Relaxed structures: AgZnGa

Films of AgZnGa with (11-20) faces were cut to different thicknesses. Each has the bulk's composition, and bare surfaces. The in-plane lattice was held at the bulk's, and all atoms relaxed.

AgZnGa (P3m1), relaxed in PBEsol:
{"group": "P3m1", "cell": {"a": 2.921, "c": 6.459}, "sites": [["Ag", "1b", "1/3", "2/3", 0.0005], ["Ga", "1c", "2/3", "1/3", 0.3437], ["Zn", "1a", 0, 0, 0.6695]]}

AgZnGa (P3m1), relaxed in r2SCAN+D3(BJ)-ATM:
{"group": "P3m1", "cell": {"a": 2.925, "c": 6.489}, "sites": [["Ag", "1b", "1/3", "2/3", 0.0001], ["Ga", "1c", "2/3", "1/3", 0.345], ["Zn", "1a", 0, 0, 0.6686]]}

The (11-20) surface of AgZnGa (P3m1), 4.4 Å film, relaxed in r2SCAN:
9
Lattice="6.5092 0 0 0 5.094 0 0 0 15.9228" pbc="T T F"
Ga 4.239 0.839 6.342
Ag 0.005 2.484 6.542
Zn 2.18 4.356 6.614
Zn 2.165 1.76 7.961
Ga 4.32 3.312 7.961
Ag 6.438 5.04 7.961
Zn 2.18 4.356 9.308
Ag 0.005 2.484 9.381
Ga 4.239 0.839 9.581

The (11-20) surface of AgZnGa (P3m1), 4.4 Å film, relaxed in PBEsol:
9
Lattice="6.4593 0 0 0 5.0598 0 0 0 15.9228" pbc="T T F"
Ga 4.224 0.832 6.346
Ag 6.457 2.479 6.56
Zn 2.151 4.306 6.611
Zn 2.145 1.73 7.961
Ga 4.292 3.31 7.961
Ag 6.39 5.024 7.961
Zn 2.151 4.306 9.312
Ag 6.457 2.479 9.363
Ga 4.224 0.832 9.577

The (11-20) surface of AgZnGa (P3m1), 4.4 Å film, relaxed in r2SCAN+D3(BJ)-ATM:
9
Lattice="6.4885 0 0 0 5.0671 0 0 0 15.9228" pbc="T T F"
Ga 4.227 0.833 6.346
Ag 0.005 2.471 6.539
Zn 2.172 4.333 6.615
Zn 2.158 1.752 7.961
Ga 4.306 3.295 7.961
Ag 6.416 5.014 7.961
Zn 2.172 4.333 9.308
Ag 0.005 2.471 9.384
Ga 4.227 0.833 9.577

The (11-20) surface of AgZnGa (P3m1), 5.8 Å film, relaxed in r2SCAN:
12
Lattice="6.5092 0 0 0 5.094 0 0 0 17.3842" pbc="T T F"
Ag 6.489 2.554 6.558
Ga 4.303 0.841 6.724
Zn 2.144 4.258 6.79
Zn 2.126 1.719 7.742
Ga 4.295 3.367 7.792
Ag 6.503 5.09 7.883
Ag 6.503 2.543 9.501
Ga 4.295 0.82 9.592
Zn 2.126 4.266 9.642
Zn 2.144 1.711 10.594
Ga 4.303 3.388 10.66
Ag 6.489 0.007 10.826

The (11-20) surface of AgZnGa (P3m1), 5.8 Å film, relaxed in PBEsol:
12
Lattice="6.4593 0 0 0 5.0598 0 0 0 17.3842" pbc="T T F"
Ag 6.444 2.53 6.601
Ga 4.273 0.856 6.691
Zn 2.12 4.217 6.777
Zn 2.116 1.688 7.8
Ga 4.265 3.366 7.812
Ag 6.441 5.053 7.889
Ag 6.441 2.523 9.495
Ga 4.265 0.836 9.572
Zn 2.116 4.218 9.584
Zn 2.12 1.687 10.608
Ga 4.273 3.386 10.693
Ag 6.444 0 10.783

The (11-20) surface of AgZnGa (P3m1), 5.8 Å film, relaxed in r2SCAN+D3(BJ)-ATM:
12
Lattice="6.4885 0 0 0 5.0671 0 0 0 17.3842" pbc="T T F"
Ag 6.472 2.537 6.555
Ga 4.286 0.834 6.713
Zn 2.138 4.243 6.786
Zn 2.122 1.716 7.761
Ga 4.28 3.343 7.798
Ag 6.477 5.061 7.89
Ag 6.477 2.527 9.494
Ga 4.28 0.81 9.586
Zn 2.122 4.25 9.623
Zn 2.138 1.71 10.598
Ga 4.286 3.368 10.671
Ag 6.472 0.003 10.829

The (11-20) surface of AgZnGa (P3m1), 7.3 Å film, relaxed in r2SCAN:
15
Lattice="6.5092 0 0 0 5.094 0 0 0 18.8456" pbc="T T F"
Ga 4.284 0.834 6.598
Ag 6.508 2.543 6.565
Zn 2.149 4.293 6.734
Zn 2.133 1.71 7.89
Ga 4.31 3.386 7.876
Ag 6.484 5.089 7.909
Ga 4.252 0.843 9.423
Ag 0.001 2.528 9.423
Zn 2.149 4.22 9.423
Ag 6.484 5.089 10.937
Zn 2.133 1.71 10.955
Ga 4.31 3.386 10.97
Zn 2.149 4.293 12.111
Ga 4.284 0.834 12.247
Ag 6.508 2.543 12.281

The (11-20) surface of AgZnGa (P3m1), 7.3 Å film, relaxed in PBEsol:
15
Lattice="6.4593 0 0 0 5.0598 0 0 0 18.8456" pbc="T T F"
Ga 4.266 0.844 6.566
Ag 6.457 2.525 6.592
Zn 2.122 4.252 6.711
Zn 2.119 1.691 7.911
Ga 4.278 3.37 7.881
Ag 6.432 5.055 7.926
Ga 4.224 0.848 9.423
Ag 6.45 2.509 9.423
Zn 2.131 4.181 9.423
Zn 2.119 1.691 10.935
Ag 6.432 5.055 10.92
Ga 4.278 3.37 10.965
Zn 2.122 4.252 12.135
Ga 4.266 0.844 12.28
Ag 6.457 2.525 12.253

The (11-20) surface of AgZnGa (P3m1), 7.3 Å film, relaxed in r2SCAN+D3(BJ)-ATM:
15
Lattice="6.4885 0 0 0 5.0671 0 0 0 18.8456" pbc="T T F"
Ga 4.272 0.831 6.597
Ag 0.002 2.527 6.566
Zn 2.143 4.277 6.732
Zn 2.128 1.707 7.907
Ga 4.293 3.364 7.879
Ag 6.463 5.06 7.918
Ga 4.235 0.834 9.423
Ag 6.481 2.514 9.423
Zn 2.144 4.192 9.423
Zn 2.128 1.707 10.938
Ag 6.463 5.06 10.928
Ga 4.293 3.364 10.967
Zn 2.143 4.277 12.113
Ga 4.272 0.831 12.249
Ag 0.002 2.527 12.279

The (11-20) surface of AgZnGa (P3m1), 8.8 Å film, relaxed in r2SCAN:
18
Lattice="6.5092 0 0 0 5.094 0 0 0 20.307" pbc="T T F"
Ga 4.313 0.944 6.483
Ag 0.083 2.465 6.563
Zn 2.129 4.573 6.658
Ga 4.275 3.434 7.417
Ag 6.457 5.015 7.918
Zn 2.203 1.825 7.997
Ga 4.237 0.685 9.419
Ag 6.442 2.447 9.445
Zn 2.142 4.083 9.535
Zn 2.142 1.536 10.772
Ga 4.237 3.232 10.888
Ag 6.442 4.994 10.862
Zn 2.203 4.372 12.31
Ag 6.457 2.468 12.39
Ga 4.275 0.887 12.89
Zn 2.129 2.026 13.649
Ag 0.083 5.012 13.744
Ga 4.313 3.491 13.824

The (11-20) surface of AgZnGa (P3m1), 8.8 Å film, relaxed in PBEsol:
18
Lattice="6.4593 0 0 0 5.0598 0 0 0 20.307" pbc="T T F"
Ga 4.289 0.895 6.472
Ag 0.053 2.509 6.577
Zn 2.125 4.386 6.665
Ga 4.271 3.368 7.669
Ag 6.428 5.034 7.933
Zn 2.143 1.743 7.971
Ag 6.398 2.476 9.447
Ga 4.212 0.778 9.45
Zn 2.112 4.111 9.512
Zn 2.112 1.581 10.795
Ga 4.212 3.308 10.857
Ag 6.398 5.006 10.86
Zn 2.143 4.273 12.336
Ag 6.428 2.504 12.374
Ga 4.271 0.839 12.638
Zn 2.125 1.856 13.642
Ag 0.053 5.038 13.731
Ga 4.289 3.425 13.835

The (11-20) surface of AgZnGa (P3m1), 8.8 Å film, relaxed in r2SCAN+D3(BJ)-ATM:
18
Lattice="6.4885 0 0 0 5.0671 0 0 0 20.307" pbc="T T F"
Ga 4.299 0.912 6.482
Ag 0.074 2.487 6.543
Zn 2.139 4.467 6.677
Ga 4.282 3.385 7.561
Ag 6.452 5.018 7.922
Zn 2.17 1.791 7.984
Ga 4.221 0.728 9.438
Ag 6.415 2.459 9.438
Zn 2.124 4.087 9.539
Zn 2.124 1.554 10.768
Ga 4.221 3.262 10.869
Ag 6.415 4.992 10.869
Zn 2.17 4.325 12.323
Ag 6.452 2.485 12.385
Ga 4.282 0.852 12.746
Zn 2.139 1.933 13.63
Ga 4.299 3.446 13.825
Ag 0.074 5.021 13.764
